Relaxed structures from a DFT study of interstitial Pt in ZrO2 (P42/nmc)

They can include metastable forms and reference structures, such as a clean host or a free molecule. Learned potentials proposed many of the starting structures, and made any amorphous part.

A periodic cell (O96PtZr48, charge +1, atomic moments summing to 0.9 μB), relaxed in r2SCAN:
145
Lattice="0 -7.2017 10.4544 7.2017 -10.8025 0 7.2017 10.8025 0" pbc="T T T"
O 8.063 -6.282 0.25
O 4.496 -2.835 0.191
O 8.056 8.034 0.219
O 7.817 -9.938 0.273
O 4.464 -6.322 0.284
O 8.053 -2.68 0.327
O 11.632 -2.728 0.342
O 8.045 0.885 0.279
O 11.7 0.881 0.287
O 4.43 4.499 0.289
O 8.061 4.458 0.288
O 4.469 0.878 0.523
Zr 8.035 -8.045 1.231
Zr 4.597 -1.14 1.238
Zr 0.748 -1.026 1.238
Zr 4.53 -4.58 1.345
Zr 8.091 -4.494 1.325
Zr 11.695 -4.512 1.347
Zr 11.673 -0.922 1.337
Zr 8.172 2.677 1.322
Zr 11.732 2.672 1.324
Zr 8.107 6.253 1.347
Zr 8.099 -0.898 1.368
Zr 4.64 2.803 1.429
Pt 2.735 0.734 1.797
O 2.664 -1.351 2.125
O 9.854 -7.888 2.27
O 6.326 -8.168 2.374
O 2.739 -4.467 2.351
O 6.307 -4.492 2.376
O 9.882 -4.489 2.385
O 9.892 -0.89 2.397
O 13.475 -0.91 2.389
O 6.264 -0.788 2.394
O 9.934 2.71 2.364
O 6.428 2.846 2.397
O 6.28 6.261 2.368
O 4.539 -6.31 2.901
O 8.069 -6.26 2.897
O 0.84 -2.782 2.887
O 4.57 -2.694 2.884
O 11.693 -2.701 2.926
O 8.082 -2.641 2.923
O 8.136 0.933 2.884
O 11.722 0.897 2.897
O 4.515 4.516 2.933
O 8.167 4.59 2.917
O 8.218 -9.998 3.028
O 4.581 1.394 3.251
Zr 6.323 -9.895 3.933
Zr 2.735 -6.292 3.948
Zr 9.881 -6.227 3.914
Zr 2.689 -2.726 3.894
Zr 9.935 0.914 3.945
Zr 6.32 -6.279 3.986
Zr 6.3 -2.669 3.987
Zr 9.895 -2.672 3.952
Zr 13.493 -2.688 3.955
Zr 6.387 0.942 3.987
Zr 6.349 4.529 3.965
Zr 2.789 1.008 4.339
O 2.773 -0.924 4.947
O 6.35 -11.686 4.996
O 6.356 -8.116 4.982
O 2.752 -4.503 4.958
O 6.31 -4.469 4.994
O 9.891 -4.471 4.995
O 13.547 -4.467 4.997
O 6.272 -0.851 5.019
O 9.928 -0.882 4.995
O 9.942 2.709 4.957
O 9.889 -7.937 5.106
O 6.344 2.732 5.05
O 4.535 -9.898 5.483
O 4.552 -6.301 5.545
O 8.048 -6.256 5.534
O 11.767 -6.248 5.525
O 0.955 -2.687 5.491
O 4.535 -2.704 5.521
O 8.099 -2.664 5.527
O 11.713 -2.684 5.52
O 8.13 0.914 5.497
O 8.131 4.518 5.506
O 8.187 -9.876 5.621
O 4.429 0.939 5.725
Zr 4.501 -8.115 6.546
Zr 0.885 -4.48 6.538
Zr 11.686 -0.882 6.545
Zr 8.091 -11.721 6.575
Zr 8.095 -8.039 6.607
Zr 11.709 -7.992 6.626
Zr 4.508 -4.488 6.558
Zr 8.098 -4.457 6.566
Zr 11.697 -4.469 6.57
Zr 4.499 -0.937 6.607
Zr 8.091 -0.868 6.562
Zr 8.07 2.725 6.55
O 2.696 -8.08 7.522
O 2.698 -4.513 7.547
O 6.289 -11.697 7.597
O 9.888 -11.736 7.593
O 6.293 -8.089 7.61
O 6.307 -4.517 7.62
O 9.895 -4.494 7.601
O 13.494 -4.511 7.599
O 6.309 -0.921 7.622
O 9.89 -0.9 7.591
O 6.293 2.717 7.645
O 9.902 -8.107 7.667
O 8.081 -13.516 8.098
O 4.488 -9.905 8.079
O 0.877 -6.311 8.1
O 8.103 -6.314 8.139
O 11.673 -6.301 8.136
O 4.493 -2.718 8.135
O 8.087 -2.714 8.14
O 11.685 -2.689 8.124
O 8.082 0.898 8.085
O 8.094 -9.916 8.174
O 4.502 -6.297 8.202
O 4.486 0.846 8.225
Zr 6.285 -13.502 9.142
Zr 2.678 -9.961 9.128
Zr 6.293 -9.951 9.137
Zr 2.67 -6.322 9.085
Zr 9.892 -9.909 9.208
Zr 6.328 -6.314 9.17
Zr 9.902 -6.332 9.189
Zr 13.498 -6.329 9.186
Zr 2.679 -2.714 9.165
Zr 6.292 -2.73 9.184
Zr 9.887 -2.726 9.17
Zr 6.292 0.83 9.165
O 2.706 -8.13 10.075
O 2.555 -4.545 10.119
O 6.242 -15.271 10.197
O 6.314 -11.729 10.206
O 9.833 -11.718 10.212
O 13.425 -8.184 10.22
O 6.214 -8.135 10.204
O 6.208 -4.529 10.241
O 9.883 -4.528 10.216
O 6.253 -0.942 10.228
O 9.83 -0.939 10.198
O 9.877 -8.102 10.264

A periodic cell (O96PtZr48, charge +3, atomic moments summing to 0.9 μB), relaxed in r2SCAN:
145
Lattice="0 -7.2017 10.4544 7.2017 -10.8025 0 7.2017 10.8025 0" pbc="T T T"
O 4.596 -6.395 0.23
O 8.175 -6.234 0.217
O 4.547 -2.857 0.168
O 8.04 0.897 0.231
O 11.769 0.901 0.209
O 8.084 4.463 0.231
O 4.57 4.662 0.167
O 8.194 8.051 0.218
O 8.066 -2.67 0.284
O 11.83 -2.615 0.291
O 4.599 0.909 0.408
O 1.252 0.9 0.505
Zr 4.622 -1.119 1.147
Zr 4.624 2.929 1.15
Zr 7.975 -7.916 1.271
Zr 4.511 -4.615 1.29
Zr 8.097 -4.436 1.301
Zr 11.702 -4.39 1.322
Zr 0.757 -1.075 1.292
Zr 8.086 -0.885 1.306
Zr 11.642 -0.858 1.328
Zr 8.086 2.684 1.292
Zr 11.654 2.659 1.315
Zr 8.093 6.238 1.274
Pt 2.795 0.899 1.846
O 9.933 -7.908 2.126
O 2.728 -1.097 2.114
O 6.269 -8.134 2.343
O 2.695 -4.51 2.323
O 6.304 -4.55 2.337
O 6.285 -0.861 2.34
O 6.284 2.653 2.329
O 9.878 2.681 2.335
O 6.314 6.338 2.333
O 9.891 -4.502 2.369
O 9.875 -0.891 2.37
O 13.457 -0.886 2.36
O 4.518 -2.729 2.806
O 11.672 0.901 2.847
O 4.515 4.522 2.82
O 8.079 4.48 2.85
O 8.093 -6.351 2.859
O 4.477 -6.327 2.852
O 0.89 -2.661 2.858
O 8.079 -2.692 2.866
O 11.672 -2.695 2.878
O 8.086 0.898 2.857
O 8.16 -9.945 3.096
O 4.307 0.884 3.127
Zr 6.249 -9.911 3.935
Zr 2.678 -6.334 3.895
Zr 6.292 -6.296 3.93
Zr 9.918 -6.225 3.902
Zr 2.721 -2.8 3.875
Zr 6.279 -2.694 3.916
Zr 9.877 -2.67 3.914
Zr 13.494 -2.714 3.935
Zr 6.302 0.896 3.892
Zr 9.875 0.901 3.911
Zr 6.281 4.491 3.928
Zr 2.627 0.875 4.449
O 2.672 -4.543 4.914
O 6.292 -4.493 4.936
O 13.44 -4.514 4.938
O 6.196 -0.883 4.949
O 6.191 2.671 4.941
O 9.867 2.684 4.929
O 6.328 -11.696 4.973
O 6.353 -8.118 4.957
O 9.865 -7.999 5.011
O 9.885 -4.466 4.959
O 2.643 -1.049 5.022
O 9.877 -0.876 4.97
O 4.516 -9.896 5.431
O 11.677 -6.271 5.448
O 4.495 -2.749 5.431
O 8.023 0.902 5.432
O 4.517 -6.326 5.457
O 8.06 -6.255 5.472
O 0.821 -2.773 5.469
O 8.061 -2.667 5.459
O 11.692 -2.674 5.466
O 8.038 4.472 5.48
O 8.129 -9.918 5.68
O 4.368 0.885 5.675
Zr 4.505 -8.111 6.521
Zr 0.887 -4.543 6.528
Zr 4.516 -4.533 6.514
Zr 8.086 -4.463 6.505
Zr 11.677 -4.468 6.497
Zr 8.116 -0.884 6.516
Zr 11.7 -0.88 6.513
Zr 8.098 2.678 6.518
Zr 8.085 -11.819 6.572
Zr 8.063 -8.019 6.566
Zr 11.684 -8.043 6.552
Zr 4.516 -0.996 6.554
O 2.697 -8.046 7.485
O 2.701 -4.55 7.478
O 6.279 -11.751 7.59
O 9.904 -11.706 7.604
O 6.287 -8.091 7.579
O 9.875 -8.111 7.608
O 6.314 -4.499 7.554
O 9.879 -4.508 7.566
O 13.468 -4.532 7.558
O 6.313 -0.889 7.572
O 9.902 -0.896 7.554
O 6.29 2.753 7.562
O 4.506 -9.912 8.022
O 4.514 -2.696 8.037
O 8.116 0.929 8.048
O 8.112 -13.522 8.073
O 4.532 -6.287 8.1
O 8.091 -6.316 8.086
O 11.651 -6.316 8.053
O 8.115 -2.682 8.062
O 11.694 -2.726 8.079
O 8.092 -9.938 8.17
O 0.894 -6.283 8.171
O 4.519 0.935 8.184
Zr 13.423 -6.3 9.047
Zr 6.294 -13.519 9.111
Zr 2.719 -9.958 9.108
Zr 6.299 -9.967 9.109
Zr 9.894 -9.873 9.13
Zr 2.727 -6.289 9.071
Zr 6.312 -6.301 9.131
Zr 9.87 -6.314 9.131
Zr 9.896 -2.746 9.107
Zr 2.72 -2.624 9.125
Zr 6.32 -2.638 9.095
Zr 6.318 0.921 9.126
O 2.915 -8.136 10.021
O 2.884 -4.448 10.037
O 6.257 -4.459 10.143
O 6.503 -15.36 10.163
O 6.348 -11.752 10.178
O 9.941 -11.63 10.224
O 6.253 -8.141 10.155
O 9.905 -8.08 10.234
O 13.711 -8.035 10.171
O 9.901 -4.531 10.198
O 9.938 -0.979 10.168
O 6.388 -0.86 10.164

A periodic cell (O96PtZr48, charge +5, atomic moments summing to 0.9 μB), relaxed in r2SCAN:
145
Lattice="0 -7.2017 10.4544 7.2017 -10.8025 0 7.2017 10.8025 0" pbc="T T T"
O 4.614 -6.396 0.25
O 8.078 -6.145 0.192
O 4.45 -2.811 0.19
O 8.036 0.909 0.213
O 11.752 0.908 0.214
O 7.982 4.413 0.244
O 4.508 4.66 0.189
O 8.143 7.997 0.19
O 7.997 -2.621 0.272
O 11.789 -2.622 0.277
O 1.195 0.876 0.485
O 4.2 0.882 0.487
Zr 8.028 -7.848 1.199
Zr 4.561 2.959 1.201
Zr 4.507 -4.609 1.287
Zr 8.088 -4.379 1.324
Zr 11.697 -4.378 1.325
Zr 0.644 -1.121 1.265
Zr 4.74 -1.124 1.258
Zr 8.144 -0.862 1.31
Zr 11.64 -0.86 1.309
Zr 8.081 2.665 1.349
Zr 8.078 6.2 1.287
Zr 11.708 2.66 1.353
O 2.693 -1.192 1.679
Pt 2.696 0.776 1.806
O 6.374 -8.26 2.342
O 9.896 -8.071 2.26
O 6.214 2.558 2.343
O 2.693 -4.555 2.362
O 6.281 -4.508 2.361
O 9.894 -4.512 2.377
O 6.378 -0.894 2.403
O 9.892 -0.887 2.39
O 13.407 -0.89 2.405
O 9.893 2.687 2.355
O 6.303 6.295 2.358
O 8.102 -6.342 2.827
O 0.889 -2.665 2.845
O 4.495 -2.662 2.846
O 4.483 4.466 2.827
O 4.525 -6.382 2.863
O 8.106 -2.72 2.874
O 11.679 -2.72 2.88
O 8.099 0.92 2.863
O 11.683 0.918 2.865
O 8.065 4.423 2.861
O 8.332 -10.249 3.041
O 4.261 0.56 3.045
Zr 6.268 -9.922 3.938
Zr 2.692 -6.363 3.901
Zr 6.32 -6.3 3.948
Zr 9.893 -6.215 3.937
Zr 2.692 -2.85 3.922
Zr 6.293 -2.717 3.945
Zr 9.891 -2.67 3.928
Zr 13.493 -2.717 3.948
Zr 6.316 0.881 3.938
Zr 9.891 0.898 3.921
Zr 6.269 4.496 3.943
Zr 2.693 0.882 4.467
O 6.367 -11.713 4.991
O 6.375 -8.126 4.96
O 2.699 -4.575 4.953
O 6.319 -4.513 4.967
O 9.893 -4.465 4.985
O 13.476 -4.516 4.966
O 2.692 -1.053 5.011
O 6.227 -0.909 4.989
O 9.896 -0.871 4.995
O 6.212 2.675 4.96
O 9.897 2.663 4.979
O 9.9 -8 5.06
O 4.584 -9.909 5.427
O 8.009 0.896 5.427
O 4.544 -6.337 5.482
O 8.092 -6.265 5.46
O 11.7 -6.264 5.462
O 0.873 -2.775 5.46
O 4.519 -2.775 5.459
O 8.077 -2.671 5.465
O 11.713 -2.675 5.468
O 8.051 4.465 5.48
O 8.141 -9.912 5.62
O 4.444 0.885 5.626
Zr 4.53 -8.131 6.517
Zr 0.859 -4.549 6.535
Zr 4.523 -4.55 6.537
Zr 8.101 -4.461 6.508
Zr 11.683 -4.463 6.51
Zr 8.084 -0.891 6.523
Zr 11.698 -0.892 6.526
Zr 8.058 2.673 6.52
Zr 8.067 -11.813 6.557
Zr 8.088 -8.038 6.563
Zr 11.693 -8.041 6.57
Zr 4.516 -1.015 6.555
O 2.694 -7.976 7.479
O 2.692 -4.533 7.521
O 6.279 -11.721 7.602
O 9.896 -11.672 7.594
O 6.296 -8.054 7.589
O 9.889 -8.117 7.623
O 6.333 -4.498 7.577
O 9.893 -4.5 7.592
O 13.453 -4.502 7.576
O 6.303 -0.909 7.6
O 9.891 -0.896 7.581
O 6.293 2.747 7.588
O 4.479 -9.897 8.025
O 8.107 0.909 8.027
O 8.098 -13.495 8.064
O 8.072 -9.892 8.146
O 8.13 -6.305 8.058
O 11.655 -6.313 8.058
O 4.531 -6.233 8.15
O 4.488 -2.696 8.062
O 8.106 -2.69 8.079
O 11.679 -2.692 8.085
O 0.854 -6.237 8.15
O 4.512 0.926 8.155
Zr 2.692 -6.127 9.038
Zr 6.283 -13.477 9.123
Zr 2.693 -10.118 9.107
Zr 6.276 -9.928 9.112
Zr 9.891 -9.85 9.108
Zr 6.373 -6.282 9.065
Zr 13.413 -6.285 9.065
Zr 9.891 -2.798 9.109
Zr 6.302 -2.672 9.122
Zr 2.691 -2.549 9.119
Zr 6.31 0.88 9.111
Zr 9.891 -6.297 9.156
O 2.705 -8.128 9.655
O 2.69 -4.351 10.136
O 6.496 -15.341 10.164
O 6.261 -11.69 10.184
O 9.891 -11.59 10.231
O 6.159 -8.058 10.184
O 9.894 -8.072 10.245
O 13.63 -8.058 10.188
O 6.099 -4.533 10.166
O 9.892 -4.528 10.232
O 9.899 -1.054 10.221
O 6.333 -0.884 10.182

A periodic cell (O40PtZr20), relaxed in r2SCAN:
61
Lattice="3.6008 7.2017 -5.2272 3.6008 7.2017 5.2272 7.2017 -3.6008 -5.2272" pbc="T T T"
O 9.761 2.7 -7.985
O 8.065 4.59 -7.622
Zr 6.259 4.533 -6.561
Zr 9.827 4.363 -6.457
Pt 11.65 6.338 -5.989
O 9.633 6.382 -5.687
O 6.205 2.77 -5.486
O 6.324 6.299 -5.5
O 9.765 2.587 -5.383
O 13.531 10.087 -5.38
O 8.073 4.497 -4.997
O 4.435 4.571 -4.988
O 8.021 8.178 -5.029
O 7.878 0.941 -4.808
O 11.224 4.449 -4.616
O 12.062 8.233 -4.589
Zr 8.056 -0.893 -4.002
Zr 4.471 2.738 -4.022
Zr 8.04 6.321 -4.024
Zr 4.401 6.336 -3.852
Zr 8.047 9.924 -3.89
Zr 11.639 10.046 -3.921
Zr 8.095 2.731 -3.842
Zr 11.658 6.345 -3.525
O 6.31 -0.786 -2.954
O 6.153 2.791 -2.879
O 6.343 6.303 -2.894
O 9.745 6.346 -2.852
O 6.203 9.898 -2.947
O 2.769 2.74 -2.849
O 9.95 2.772 -2.767
O 9.892 9.918 -2.845
O 4.422 0.9 -2.45
O 8.037 4.468 -2.387
O 4.472 4.638 -2.373
O 8.087 8.189 -2.447
O 8.058 11.689 -2.384
O 4.442 7.778 -2.284
O 8.056 1.383 -2.206
O 11.643 7.957 -2.106
Zr 6.339 8.041 -1.455
Zr 6.162 1.049 -1.431
Zr 2.731 4.509 -1.315
Zr 6.255 4.547 -1.308
Zr 9.789 4.555 -1.335
Zr 2.683 0.923 -1.244
Zr 9.825 8.146 -1.236
Zr 6.284 11.907 -1.235
O 6.462 9.893 -0.445
O 2.644 2.769 -0.263
O 9.876 6.289 -0.271
O 6.162 6.383 -0.258
O 6.317 2.719 -0.236
O 4.5 4.491 0.213
O 7.997 4.601 0.199
O 8.091 8.095 0.193
O 1.029 0.907 0.362
Zr 4.475 6.252 1.318
Zr 8.08 6.359 1.339
O 6.236 6.354 2.369
O 4.477 8.289 3.076

A periodic cell (O40PtZr20), relaxed in r2SCAN:
61
Lattice="3.6008 7.2017 -5.2272 3.6008 7.2017 5.2272 7.2017 -3.6008 -5.2272" pbc="T T T"
O 9.83 2.714 -8.153
O 7.922 4.374 -7.697
Zr 9.754 4.447 -6.697
Zr 6.233 4.635 -6.539
Zr 10.036 7.946 -6.002
O 5.984 2.753 -5.754
O 13.253 9.946 -5.609
O 9.953 2.709 -5.526
O 6.331 6.359 -5.413
O 10.037 6.043 -5.341
O 8.074 4.507 -5.159
O 4.376 4.785 -5.177
O 8.151 0.962 -4.921
O 8.225 8.062 -4.883
O 11.68 8.048 -4.775
Zr 4.279 2.994 -4.221
Zr 8.235 2.811 -4.031
Zr 11.675 10.019 -4.027
Zr 8.052 -0.85 -3.906
Zr 8.085 6.238 -3.865
Zr 8.038 9.871 -3.889
Zr 11.718 6.181 -3.791
Zr 4.504 6.405 -3.827
O 6.375 3.422 -3.408
O 9.897 9.606 -3.061
O 6.299 -1.345 -3.012
Pt 5.847 1.55 -3.004
O 9.93 2.581 -2.941
O 6.304 6.237 -2.861
O 6.265 9.796 -2.884
O 2.8 2.527 -2.847
O 9.886 6.323 -2.827
O 4.402 4.544 -2.468
O 8.105 11.585 -2.483
O 8.209 4.522 -2.419
O 8.043 8 -2.324
O 8.038 0.635 -2.216
O 4.494 7.926 -2.243
O 11.758 7.898 -2.237
O 4.606 0.207 -2.101
Zr 6.291 4.492 -1.432
Zr 9.885 8.138 -1.413
Zr 6.293 11.797 -1.419
Zr 2.702 0.871 -1.336
Zr 2.713 4.44 -1.288
Zr 9.885 4.627 -1.218
Zr 6.276 8.102 -1.234
O 6.453 2.754 -0.348
O 6.255 6.2 -0.296
O 6.256 10.02 -0.31
O 2.705 2.628 -0.243
O 9.87 6.429 -0.221
O 4.493 4.404 0.149
O 8.114 4.592 0.176
O 0.82 0.91 0.294
O 7.826 8.133 0.303
O 4.759 8.043 0.401
Zr 4.528 6.199 1.191
Zr 8.048 6.329 1.279
O 6.191 6.279 2.378
O 4.468 8.145 2.964

A periodic cell (O40PtZr20, charge +5, net moment 1 μB), relaxed in HSE06:
61
Lattice="3.6008 7.2017 -5.2272 3.6008 7.2017 5.2272 7.2017 -3.6008 -5.2272" pbc="T T T"
O 9.8 2.74 -8.039
O 8.026 4.475 -7.683
Zr 6.238 4.317 -6.566
Zr 9.834 4.48 -6.57
O 6.381 6.274 -5.989
O 9.858 6.336 -5.479
O 13.619 9.933 -5.464
O 6.231 2.644 -5.429
O 9.957 2.741 -5.436
O 8.041 1 -5.107
O 8.141 4.431 -5.13
O 4.53 4.461 -5.078
O 11.698 8.173 -5.062
O 4.821 8.079 -4.69
O 7.791 8.104 -4.695
Zr 8.039 -0.679 -4.032
Zr 8.117 2.728 -3.951
Zr 8.345 6.126 -4.018
Zr 4.261 6.118 -3.949
Zr 11.762 6.435 -3.859
Zr 11.59 9.883 -3.887
Zr 4.586 2.709 -3.832
O 6.31 6.041 -3.55
Pt 6.305 7.985 -3.372
O 6.289 9.93 -2.921
O 6.38 -1.033 -2.833
O 2.723 2.707 -2.826
O 6.39 2.75 -2.807
O 9.853 2.745 -2.815
O 9.942 6.353 -2.82
O 9.787 9.808 -2.815
O 8.149 0.877 -2.493
O 8.092 4.591 -2.465
O 8.079 11.73 -2.475
O 4.501 4.539 -2.427
O 11.681 8.124 -2.412
O 4.605 1.024 -2.2
O 4.761 7.744 -2.135
O 7.857 7.827 -2.136
Zr 6.435 0.892 -1.385
Zr 2.723 1.06 -1.379
Zr 9.806 4.505 -1.376
Zr 6.295 4.428 -1.296
Zr 2.701 4.591 -1.318
Zr 9.886 8.06 -1.309
Zr 6.332 11.753 -1.28
Zr 6.315 8.112 -0.712
O 6.172 2.665 -0.212
O 2.69 2.85 -0.249
O 6.399 6.191 -0.185
O 9.971 6.253 -0.212
O 6.3 10.027 -0.12
O 8.11 4.397 0.164
O 4.53 4.622 0.152
O 8.11 8.066 0.443
O 4.528 8.168 0.428
Zr 4.508 2.953 1.192
Zr 8.128 6.142 1.316
Zr 4.441 6.352 1.393
O 6.328 6.466 2.311
O 4.46 8.129 3.022

A periodic cell (O40PtZr20, charge +4), relaxed in HSE06:
61
Lattice="3.6008 7.2017 -5.2272 3.6008 7.2017 5.2272 7.2017 -3.6008 -5.2272" pbc="T T T"
O 9.911 2.757 -8.115
O 8.087 4.477 -7.681
Zr 6.288 4.463 -6.567
Zr 9.895 4.463 -6.579
O 6.366 6.219 -5.594
O 6.245 2.682 -5.49
O 9.968 2.702 -5.497
O 9.834 6.325 -5.502
O 13.656 9.931 -5.511
O 8.169 4.39 -5.154
O 8.044 0.983 -5.143
O 4.499 4.409 -5.093
O 11.686 8.182 -5.079
O 4.819 8.086 -4.617
O 7.806 8.106 -4.605
Zr 7.995 -0.687 -4.054
Zr 8.207 6.07 -4.073
Zr 8.105 2.691 -3.981
Zr 4.396 6.068 -4.02
Zr 11.705 6.446 -3.874
Zr 11.683 9.892 -3.91
Zr 4.551 2.695 -3.831
Pt 6.307 8.092 -3.28
O 6.308 6.121 -3.084
O 6.295 10.063 -3.062
O 6.346 -0.982 -2.87
O 2.688 2.652 -2.888
O 6.363 2.707 -2.856
O 9.853 2.696 -2.858
O 9.85 6.39 -2.872
O 9.875 9.835 -2.878
O 8.127 0.881 -2.508
O 4.498 4.477 -2.461
O 8.087 4.513 -2.518
O 8.109 11.726 -2.466
O 11.705 8.124 -2.441
O 4.565 0.973 -2.144
O 4.75 8.042 -2.056
O 7.852 8.138 -2.042
Zr 6.422 0.882 -1.393
Zr 9.787 4.507 -1.4
Zr 2.706 0.894 -1.33
Zr 6.29 4.444 -1.339
Zr 2.712 4.513 -1.347
Zr 9.897 8.117 -1.346
Zr 6.324 11.748 -1.329
Zr 6.301 8.101 -0.636
O 6.17 2.663 -0.269
O 2.693 2.776 -0.342
O 9.966 6.261 -0.265
O 6.39 6.165 -0.193
O 6.24 10.032 -0.17
O 8.123 4.399 0.139
O 4.527 4.595 0.131
O 4.497 8.145 0.49
O 8.107 8.054 0.496
Zr 4.589 2.933 1.193
Zr 8.097 6.135 1.327
Zr 4.454 6.298 1.385
O 6.314 6.388 2.316
O 4.443 8.084 3.076

A periodic cell (O40PtZr20, charge +3, net moment 1 μB), relaxed in HSE06:
61
Lattice="3.6008 7.2017 -5.2272 3.6008 7.2017 5.2272 7.2017 -3.6008 -5.2272" pbc="T T T"
O 9.879 2.711 -8.111
O 8.07 4.476 -7.673
Zr 9.858 4.444 -6.582
Zr 6.281 4.481 -6.558
O 6.376 6.255 -5.594
O 6.244 2.679 -5.502
O 9.947 2.7 -5.476
O 9.903 6.254 -5.492
O 13.624 9.923 -5.494
O 8.055 0.966 -5.085
O 4.501 4.441 -5.07
O 8.131 4.407 -5.113
O 11.669 8.168 -5.03
O 8.125 8.096 -4.81
O 4.774 8.101 -4.627
Zr 8.219 6.123 -4.075
Zr 8.196 10.073 -4.054
Zr 7.972 -0.704 -3.995
Zr 8.096 2.696 -3.955
Zr 4.389 6.104 -3.985
Zr 4.542 2.693 -3.864
Zr 11.705 6.432 -3.87
Zr 11.674 9.908 -3.925
Pt 6.337 8.105 -3.327
O 6.322 6.126 -3.089
O 6.295 10.082 -3.075
O 6.305 -0.959 -2.863
O 2.696 2.669 -2.894
O 6.336 2.725 -2.87
O 9.863 6.361 -2.863
O 9.878 9.843 -2.89
O 9.854 2.677 -2.85
O 8.107 4.507 -2.484
O 8.078 0.878 -2.431
O 4.491 4.497 -2.444
O 11.694 8.103 -2.4
O 8.108 11.719 -2.442
O 4.55 0.947 -2.257
O 7.887 8.138 -2.115
O 4.596 8.007 -2.022
Zr 6.301 4.475 -1.37
Zr 9.803 4.515 -1.364
Zr 2.72 0.899 -1.339
Zr 6.336 0.875 -1.31
Zr 2.708 4.508 -1.33
Zr 9.889 8.118 -1.344
Zr 6.309 11.747 -1.341
Zr 6.253 8.102 -0.737
O 2.74 2.742 -0.352
O 6.251 2.727 -0.283
O 9.969 6.283 -0.256
O 6.367 6.187 -0.207
O 6.243 10.018 -0.201
O 4.52 4.57 0.147
O 8.146 4.445 0.166
O 8.079 8.066 0.425
O 4.575 8.122 0.542
Zr 8.085 6.185 1.329
Zr 4.457 6.269 1.379
O 6.304 6.353 2.325
O 4.457 8.076 3.092

A periodic cell (O40PtZr20, charge +2), relaxed in HSE06:
61
Lattice="3.6008 7.2017 -5.2272 3.6008 7.2017 5.2272 7.2017 -3.6008 -5.2272" pbc="T T T"
O 9.915 2.748 -8.129
O 8.154 4.592 -7.586
Zr 9.967 4.465 -6.573
Zr 6.335 4.497 -6.547
O 6.233 6.298 -5.611
O 9.992 2.688 -5.533
O 9.853 6.275 -5.469
O 13.463 9.829 -5.538
O 6.298 2.727 -5.397
O 8.098 0.976 -5.082
O 8.157 4.405 -5.074
O 4.477 4.466 -5.069
O 11.603 8.116 -5.028
O 7.91 8.076 -4.563
Zr 8.004 -0.796 -4.107
Zr 4.39 6.214 -4.072
Zr 8.233 6.071 -3.998
Zr 11.767 9.869 -3.976
Zr 8.1 2.682 -3.91
Zr 4.569 2.785 -3.87
Zr 11.712 6.358 -3.882
Zr 8.293 10.013 -3.84
Pt 6.287 8.034 -3.35
O 6.302 6.063 -3.124
O 6.267 10.03 -3.124
O 6.38 -0.938 -2.854
O 2.732 2.654 -2.921
O 9.91 2.675 -2.897
O 6.332 2.676 -2.809
O 9.852 6.397 -2.835
O 10.052 9.985 -2.835
O 8.12 0.908 -2.46
O 4.501 4.463 -2.411
O 8.111 4.481 -2.418
O 11.763 8.095 -2.446
O 8.133 11.681 -2.416
O 4.699 8.004 -2.202
O 4.548 0.828 -2.094
O 8.16 8.607 -1.904
Zr 2.667 0.886 -1.412
Zr 6.319 11.712 -1.395
Zr 6.416 0.857 -1.339
Zr 6.292 4.428 -1.316
Zr 2.73 4.461 -1.326
Zr 9.893 4.546 -1.287
Zr 10.002 8.185 -1.327
Zr 6.409 8.141 -0.804
O 2.49 2.661 -0.41
O 6.324 6.198 -0.282
O 9.806 6.414 -0.251
O 6.2 2.654 -0.219
O 6.185 10.029 -0.22
O 4.469 4.465 0.204
O 8.119 4.451 0.22
O 0.561 0.9 0.278
O 4.532 8.116 0.352
O 7.937 8.106 0.602
Zr 4.464 6.265 1.275
Zr 8.133 6.194 1.383
O 6.278 6.314 2.288
O 4.44 8.149 2.878

A periodic cell (O40PtZr20, charge +1, net moment 1 μB), relaxed in HSE06:
61
Lattice="3.6008 7.2017 -5.2272 3.6008 7.2017 5.2272 7.2017 -3.6008 -5.2272" pbc="T T T"
O 9.885 2.802 -8.17
O 8.13 4.625 -7.588
Zr 9.965 4.45 -6.594
Zr 6.355 4.452 -6.529
O 10.065 2.663 -5.601
O 6.388 6.284 -5.633
O 13.443 9.867 -5.553
O 9.873 6.228 -5.461
O 6.308 2.706 -5.375
O 8.203 4.323 -5.076
O 4.487 4.498 -5.08
O 8.123 0.92 -5.004
O 11.538 8.119 -4.929
O 8.198 8.048 -4.561
Zr 8.056 -0.852 -3.994
Zr 8.212 6.015 -4.026
Zr 4.381 6.238 -4.041
Zr 11.729 9.921 -3.999
Zr 4.492 2.8 -3.887
Zr 11.661 6.352 -3.878
Zr 8.03 2.638 -3.838
Zr 8.263 10.009 -3.835
Pt 6.414 7.943 -3.456
O 6.275 5.828 -3.146
O 9.904 2.565 -2.967
O 6.275 10.185 -3.008
O 2.677 2.592 -2.891
O 6.377 -0.945 -2.844
O 6.244 2.7 -2.807
O 9.813 6.381 -2.792
O 10.055 9.983 -2.822
O 4.4 4.447 -2.414
O 8.143 4.402 -2.408
O 11.753 8.066 -2.371
O 8.197 11.725 -2.412
O 8.041 0.961 -2.345
O 4.674 8.041 -2.329
O 4.518 0.798 -2.121
O 8.156 8.684 -1.917
Zr 2.604 0.865 -1.451
Zr 6.251 4.478 -1.36
Zr 6.352 11.734 -1.441
Zr 2.705 4.419 -1.27
Zr 9.86 4.592 -1.253
Zr 9.977 8.17 -1.301
Zr 6.33 0.882 -1.228
Zr 6.369 8.209 -0.902
O 6.304 6.267 -0.378
O 2.651 2.617 -0.324
O 6.246 2.709 -0.221
O 9.817 6.41 -0.211
O 6.187 10.071 -0.183
O 0.666 0.906 0.21
O 4.525 4.477 0.199
O 8.106 4.516 0.229
O 4.527 8.138 0.292
O 7.929 8.136 0.54
Zr 4.46 6.281 1.229
Zr 8.134 6.266 1.397
O 6.262 6.406 2.23
O 4.376 8.117 2.84
